Computed properties of Hf2In4Ga (P4/mbm)

The starting structure is a calculated one, made by putting other elements into a structure from the Materials Project or the Crystallography Open Database and relaxing it with the learned potential PET-OMat.

Method
VASP relaxed the cell in r2SCAN, with PBE PAW potentials (Ga_d, In_d, Hf_pv), a 450 eV cutoff, Gaussian smearing of 0.1 eV. A copy was also relaxed with PBEsol (VASP) and the machine-learned potential PET-OMAD-S.

Computing times, on virtual CPUs of a shared Intel Xeon server
Method | k-points | One run
r2SCAN (VASP) | 3×3×10 | not given
r2SCAN (GPAW) | 3×3×10 | 9.9 min on 8 CPUs
PBEsol (VASP) | 3×3×10 | not given
OFR2 (VASP) | 3×3×10 | not given
PET-OMAD-S | n/a | under 1 s on 1 CPU
One run is the wall time to compute the 14-atom cell from scratch, at fixed geometry with those k-points, plus any analysis of its bands, orbitals and charges, which differs between methods.

The density of states is a broadened average over interpolated bands, and can be 20% or more from the value at the Fermi level itself.

Structure
data_Hf2In4Ga
_symmetry_space_group_name_H-M 'P4/mbm'
_symmetry_Int_Tables_number 127
_cell_length_a 10.104
_cell_length_b 10.104
_cell_length_c 3.041
_cell_angle_alpha 90
_cell_angle_beta 90
_cell_angle_gamma 90
loop_
_atom_site_label
_atom_site_fract_x
_atom_site_fract_y
_atom_site_fract_z
Ga1 0 0.5 0.5
In1 0.0676 0.2104 0.5
Hf1 0.3308 0.1692 0

Properties
Formation energy (eV/atom): r2SCAN gives −0.285, PBEsol gives −0.254, PET-OMAD-S gives −0.245
Volume per atom (Å³): r2SCAN gives 22.18, PBEsol gives 21.65, PET-OMAD-S gives 21.75
Bulk modulus (GPa): PET-OMAD-S gives 81
Density of states within 0.4 eV of E_F (states/eV per atom): r2SCAN gives 0.45, PBEsol gives 0.47

It has no band gap in r2SCAN, and the states at the Fermi level are mainly Hf d.

Stability
At 0 K, PET-OMAD-S finds no imaginary vibration in a supercell of 56 atoms.